Bi4S3SeTe2 (R3m)

Bi4S3SeTe2 was modelled from Sb4S3SeTe2 (R3m; itself made from Sb2Te3 by substitution) by replacing Sb by Bi.

Our DFT code relaxed the cell in r2SCAN+D3(BJ), with our DFT code's soft PAW datasets, plane waves to 500 eV, Gaussian smearing of 0.1 eV. A copy was also relaxed with the hybrid HSE06+D3(BJ) (our DFT code) and rVV10 (our DFT code).

Computing times, on virtual CPUs of a shared Intel Xeon server
Method | k-points | One run
r2SCAN+D3(BJ) (our DFT code) | 6×6×6 | 3.9 min on 1 CPU
rVV10 (our DFT code) | 6×6×6 | 2.7 min on 1 CPU
r2SCAN+rVV10 (our DFT code) | 6×6×6 | 2.4 min on 1 CPU
HISS (our DFT code) | 3×3×3 | 2 min on 2 CPUs
HSE06+D3(BJ) (our DFT code) | 6×6×6 | 3.1 min on 8 CPUs
One run is the wall time to compute the 10-atom cell from scratch, at fixed geometry with those k-points, plus any analysis of its bands, orbitals and charges, which differs between methods.

Spin-orbit coupling is left out of the properties listed below, though the crystal holds Bi and Te. The formation energy's elemental references include the S8 molecule. HSE06+D3(BJ) (our DFT code): In tests on layered crystals, this functional made a layer's own lattice about 1% too small, and put the layers about 3% too close.

The crystal is trigonal (R3m). Its primitive cell in POSCAR format:
Bi4S3SeTe2
1.0
-2.081 -3.6043 0
-2.081 3.6043 0
2.081 1.2014 -19.4969
S Se Bi Te
3 1 4 2
Direct
0.219 0.6095 0.8285
0.7945 0.8973 0.6918
0.9934 0.9967 0.9901
0.7738 0.3869 0.1607
0.3872 0.6936 0.0808
0.6023 0.8012 0.4035
0.4156 0.2078 0.6234
0.5979 0.299 0.8969
0.2068 0.1034 0.3102
0.0094 0.5047 0.5142

At 0 K, r2SCAN+D3(BJ) finds no imaginary vibration at the zone centre.

Property | r2SCAN+D3(BJ) | HSE06+D3(BJ) | rVV10
Band gap (eV) | 0.36 | 0.57 | 0.30
Formation energy (eV/atom) | −0.381 | −0.374 | −0.360
Volume per atom (Å³) | 29.25 | 27.47 | 30.15
Harmonic-mean electron mass (m_e) | 0.370 | 0.978 | n/a
Harmonic-mean hole mass (m_e) | 0.67 | n/a | n/a

In r2SCAN+D3(BJ) the gap is indirect. Local-orbital LDA in the program CP2K disagrees on the harmonic-mean hole mass, giving 0.20 m_e.